Hf3CrMn2 (Fd-3m)

The starting structure is that of HfMn (Fd-3m), with the Mn on one of its sites replaced by Cr.

VASP relaxed the atoms and the lattice in PBE, with PBE PAW potentials (Cr_pv, Mn_pv, Hf_pv), a 520 eV cutoff, Gaussian smearing of 0.1 eV and 4×4×4 k-points along the computed cell's own vectors. The spins are collinear and spin–orbit coupling is left out, so no moment has an orbital part. An atom's moment is the part within a sphere round it, so the atoms' moments needn't add up to the cell's. In a test, such moments on V to Ni lay typically 0.2 to 0.4 μB from measured ordered moments. In a test, a search of spin orders like the one below ended with antiparallel spins for three in four known antiferromagnets, and with parallel ones for seven in eight ferromagnets.

Computing times, on virtual CPUs of a shared Intel Xeon server
Method | k-points | Work | Runs | Total CPU time
PBE (VASP) | 4×4×4 | 1 cell of 24 atoms, relaxed | 4 | 7.1 h
A total includes any relaxation, mostly from another method's geometry, and further runs for band edges, spin states, other properties or references, whose cells and meshes can differ.

The PBE formation energy is against the pure elements, each relaxed by the same method, and has no fitted corrections. In a test on known compounds, such values lay typically 0.05 eV per atom from measured enthalpies, and over 0.18 in one case of ten. It doesn't show whether the crystal is stable against other compounds.

Property | Method and value
Net spin moment of the 24-atom cell | PBE gives 3.25 μB
Formation energy | PBE gives −0.146 eV/atom
Volume | PBE gives 16.53 Å³ per atom

In PBE the state given has antiparallel spins that don't cancel, and no gap or one of under 0.1 eV. Its spins started with sizes of 3 μB on Cr and 4 μB on Mn. The crystal was first relaxed from a start with parallel spins, and two other patterns of signs were then tried at that geometry. The first state is the one given. The nearest other had antiparallel spins that don't cancel, with a net moment of 0.73 μB for this cell, and lay 13 meV per atom of Cr or Mn above it. An order that wasn't tried may lie lower. The relaxation kept the symmetry of the atoms and their starting spins. Any distortions of under 0.02 Å were then averaged out.

The crystal is cubic (Fd-3m). Its 24-atom cell in fractional coordinates:
a, b, c = 8.248, 8.248, 8.248 Å; α, β, γ = 60°, 60°, 60°
Cr 0.625 0.625 0.625
Cr 0.125 0.625 0.625
Cr 0.625 0.625 0.125
Cr 0.625 0.125 0.625
Mn 0.4216 0.4216 0.4216
Mn 0.7352 0.4216 0.4216
Mn 0.4216 0.4216 0.7352
Mn 0.4216 0.7352 0.4216
Mn 0.8284 0.8284 0.8284
Mn 0.5148 0.8284 0.8284
Mn 0.8284 0.8284 0.5148
Mn 0.8284 0.5148 0.8284
Hf 0.8032 0.1968 0.1968
Hf 0.1968 0.8032 0.8032
Hf 0.1968 0.1968 0.8032
Hf 0.8032 0.8032 0.1968
Hf 0.8032 0.1968 0.8032
Hf 0.1968 0.8032 0.1968
Hf 0.4468 0.0532 0.0532
Hf 0.0532 0.4468 0.4468
Hf 0.0532 0.0532 0.4468
Hf 0.4468 0.4468 0.0532
Hf 0.4468 0.0532 0.4468
Hf 0.0532 0.4468 0.0532

Spin moments in μB, in the same order of atoms:
PBE: −0.96 −0.96 −0.96 −0.96 1.19 1.19 1.19 1.19 1.19 1.19 1.19 1.19 −0.16 −0.16 −0.16 −0.16 −0.16 −0.16 −0.16 −0.16 −0.16 −0.16 −0.16 −0.16